Tetragonal Zr4WCr from first principles

Zr4WCr was modelled from Ta4WMo (P4/mmm) by replacing Mo by Cr, then replacing Ta by Zr.

r2SCAN: meta-GGA DFT (our DFT code), gave the structure
HSE06: hybrid DFT (our DFT code), relaxed for itself
PBEsol: plane-wave DFT (our DFT code), relaxed for itself

Computing times, on virtual CPUs of a shared AMD EPYC server
Method | k-points | One run
r2SCAN (our DFT code) | 12×12×4 | 2 min on 1 CPU
PBEsol (our DFT code) | 12×12×4 | 72 s on 1 CPU
SCAN+rVV10 (VASP) | 12×12×4 | not given
LAK (VASP) | 12×12×4 | not given
HSE06 (our DFT code) | 10×10×3 | 76 s on 8 CPUs
PBEsol+DMFT (w2dynamics) | 12×12×4 | not given
One run is the wall time to compute the 6-atom cell from scratch, at fixed geometry with those k-points, plus any analysis of its bands, orbitals and charges, which differs between methods. DMFT's k-points and times are for primitive cells, which can have fewer atoms, and one run covers its bands and all the iterations of its loop.

r2SCAN tends to overstate a metal's moments. HSE06 tends to make a metal's bands too wide and its moments too large, so a GGA is often nearer to measurement. The density of states is a broadened average over interpolated bands, and can be 20% or more from the value at the Fermi level itself. Bulk Zr4WCr was computed with parallel spins. At its relaxed geometry under PBEsol, the lower of two antiparallel starts ends within 15 meV per magnetic atom, so the true order is left open. That test may not hold for r2SCAN, which finds much larger moments.

data_Zr4WCr
_symmetry_space_group_name_H-M 'P4/mmm'
_symmetry_Int_Tables_number 123
_cell_length_a 3.395
_cell_length_b 3.395
_cell_length_c 10.584
_cell_angle_alpha 90
_cell_angle_beta 90
_cell_angle_gamma 90
loop_
_atom_site_label
_atom_site_fract_x
_atom_site_fract_y
_atom_site_fract_z
Cr1 0.5 0.5 0.5
Zr1 0 0 0.3445
Zr2 0.5 0.5 0.1504
W1 0 0 0

Property | r2SCAN | HSE06 | PBEsol
Formation energy (eV/atom) | 0.173 | 0.206 | 0.159
Spin moment per atom (μB) | 0.43 | 0.35 | 0.19
Volume per atom (Å³) | 20.34 | 20.57 | 18.91
Bulk modulus (GPa) | n/a | n/a | 118
Density of states at E_F (states/eV per atom) | 1.23 | 0.88 | 1.47
Shear modulus (GPa) | n/a | n/a | 28

It has no band gap in r2SCAN. It has none in HSE06 either. Local-orbital PBEsol in the program CP2K has no result, as it didn't converge within the allowed steps. The machine-learned potential SevenNet-l3i5 has no result, as it relaxes the crystal to another structure. Dynamical mean-field theory (PBEsol+DMFT in w2dynamics; U = 4.5 eV and J = 0.7 eV on Cr d) describes the paramagnet at 600 K. Such results depend on U and J. The paramagnet is a metal whose carriers scatter off the localised d electrons of Cr, so no mass enhancement is given. It has unscreened d moments of up to 3.2 μB.

At 0 K, r2SCAN finds no imaginary vibration at the zone centre. In r2SCAN it is unstable against its elements.